Computed properties of KAg2PSe4 (I-42m)

This crystal was derived from KAg2PS4 (I-42m) by replacing S by Se.

VASP relaxed the cell in r2SCAN, with PBE PAW potentials (P, K_sv, Se, Ag), a 450 eV cutoff, Gaussian smearing of 0.02 eV. A copy was also relaxed with the hybrid HSE06 (VASP) and PBEsol (Quantum ESPRESSO).

Computing times, on virtual CPUs of a shared Intel Xeon server
Method | k-points | One run
r2SCAN (VASP) | 6×6×6 | not given
PBEsol (Quantum ESPRESSO) | 6×6×6 | 3 min on 4 CPUs
mBJ (VASP) | 6×6×6 | not given
HSEsol (VASP) | 3×3×3 | not given
HSE06 (VASP) | 3×3×3 | not given
One run is the wall time to compute the 8-atom cell from scratch, at fixed geometry with those k-points, plus any analysis of its bands, orbitals and charges, which differs between methods. Semilocal runs correct the energies, forces and stresses of HSEsol (VASP) and HSE06 (VASP) for a coarse k-mesh, and a single run's time leaves them out.

The formation energy's elemental references include orthorhombic P. The HSE06 k-mesh is coarse, which can put its gap about 0.05 eV off.

The crystal is tetragonal (I-42m). Its primitive cell in extended XYZ format, in Å:
8
Lattice="-3.4824 3.4824 4.2962 3.4824 -3.4824 4.2962 3.4824 3.4824 -4.2962" pbc="T T T"
P 0 0 4.296
Se 1.299 1.299 3.052
Se 1.299 -1.299 5.54
Se 2.183 2.183 -1.244
Se -1.299 1.299 5.54
K 0 0 0
Ag 0 3.482 2.148
Ag 3.482 0 2.148

At 0 K, r2SCAN finds no imaginary vibration at the zone centre, though PBEsol finds a vibration that is very soft or unstable.

Property | Method and value
Band gap (eV) | r2SCAN gives 0.75, HSE06 gives 1.47, PBEsol gives 0.28
Formation energy (eV/atom) | r2SCAN gives −0.476, HSE06 gives −0.490, PBEsol gives −0.350
Volume per atom (Å³) | r2SCAN gives 26.05, HSE06 gives 26.60, PBEsol gives 25.23
Harmonic-mean electron mass (m_e) | r2SCAN gives 0.186, HSE06 gives 0.191
Harmonic-mean hole mass (m_e) | r2SCAN gives 0.48, HSE06 gives 0.52

In r2SCAN the gap is indirect; the valence edge is mainly Se p and Ag d; the conduction edge is mainly Ag s and Se s. mBJ in the program VASP disagrees on the harmonic-mean electron mass, giving 0.286 m_e.